Relaxed structures: SrCaZr2O6

In SrCaZr2O6, every Ca atom was replaced by Ba or Pb. Each began in the structure of SrCaZr2O6, and the atoms and the lattice relaxed within its symmetry.

SrCaZr2O6 (I-42m), unstable to distortion according to a learned potential, relaxed in PBE (GPAW):
{"group": "I-42m", "cell": {"a": 5.737, "c": 8.335}, "sites": [["Ca", "2a", 0, 0, 0], ["O", "4c", 0, 0.5, 0], ["O", "8i", 0.1833, 0.1833, 0.7624], ["Sr", "2b", 0, 0, 0.5], ["Zr", "4d", 0, 0.5, 0.25]]}
